Relaxed structures: LiGeP

In LiGeP, every Li atom was replaced by Rb or Au. Each began in the structure of LiGeP, and the atoms and the lattice relaxed within its symmetry.

LiGeP (R3m), relaxed in r2SCAN (VASP):
{"group": "R3m", "cell": {"a": 3.576, "c": 15.246}, "sites": [["Ge", "3a", 0, 0, 0.1935], ["Li", "3a", 0, 0, 0.9989], ["P", "3a", 0, 0, 0.7812]]}

LiGeP (R3m), relaxed in WC (Quantum ESPRESSO):
{"group": "R3m", "cell": {"a": 3.56, "c": 15.237}, "sites": [["Ge", "3a", 0, 0, 0.1941], ["Li", "3a", 0, 0, 0.999], ["P", "3a", 0, 0, 0.7805]]}

LiGeP (R3m), relaxed in OFR2 (VASP):
{"group": "R3m", "cell": {"a": 3.567, "c": 15.101}, "sites": [["Ge", "3a", 0, 0, 0.8052], ["Li", "3a", 0, 0, 0.0022], ["P", "3a", 0, 0, 0.2189]]}

LiGeP (R3m), relaxed in r2SCAN+D3(BJ) (GPAW):
{"group": "R3m", "cell": {"a": 3.565, "c": 15.117}, "sites": [["Ge", "3a", 0, 0, 0.1944], ["Li", "3a", 0, 0, 0.9981], ["P", "3a", 0, 0, 0.7811]]}

RbGeP (R3m), relaxed in PBEsol (VASP):
{"group": "R3m", "cell": {"a": 3.747, "c": 19.457}, "sites": [["Ge", "3a", 0, 0, 0.1855], ["P", "3a", 0, 0, 0.7935], ["Rb", "3a", 0, 0, 0.9945]]}

RbGeP (R3m), relaxed in WC (Quantum ESPRESSO):
{"group": "R3m", "cell": {"a": 3.752, "c": 19.434}, "sites": [["Ge", "3a", 0, 0, 0.1856], ["P", "3a", 0, 0, 0.7934], ["Rb", "3a", 0, 0, 0.9945]]}

RbGeP (R3m), relaxed in OFR2 (VASP):
{"group": "R3m", "cell": {"a": 3.754, "c": 19.444}, "sites": [["Ge", "3a", 0, 0, 0.1856], ["P", "3a", 0, 0, 0.7937], ["Rb", "3a", 0, 0, 0.9943]]}

RbGeP (R3m), relaxed in r2SCAN+D3(BJ) (GPAW):
{"group": "R3m", "cell": {"a": 3.748, "c": 19.532}, "sites": [["Ge", "3a", 0, 0, 0.1854], ["P", "3a", 0, 0, 0.794], ["Rb", "3a", 0, 0, 0.9942]]}

AuGeP (R3m), unstable to distortion according to a learned potential, relaxed in r2SCAN (VASP):
{"group": "R3m", "cell": {"a": 3.568, "c": 15.123}, "sites": [["Au", "3a", 0, 0, 0.9917], ["Ge", "3a", 0, 0, 0.2007], ["P", "3a", 0, 0, 0.7812]]}

AuGeP (R3m), unstable to distortion according to a learned potential, relaxed in PBEsol (VASP):
{"group": "R3m", "cell": {"a": 3.538, "c": 14.9}, "sites": [["Au", "3a", 0, 0, 0.9935], ["Ge", "3a", 0, 0, 0.2029], ["P", "3a", 0, 0, 0.7772]]}

AuGeP (R3m), unstable to distortion according to a learned potential, relaxed in WC (Quantum ESPRESSO):
{"group": "R3m", "cell": {"a": 3.55, "c": 14.925}, "sites": [["Au", "3a", 0, 0, 0.9934], ["Ge", "3a", 0, 0, 0.2029], ["P", "3a", 0, 0, 0.7773]]}
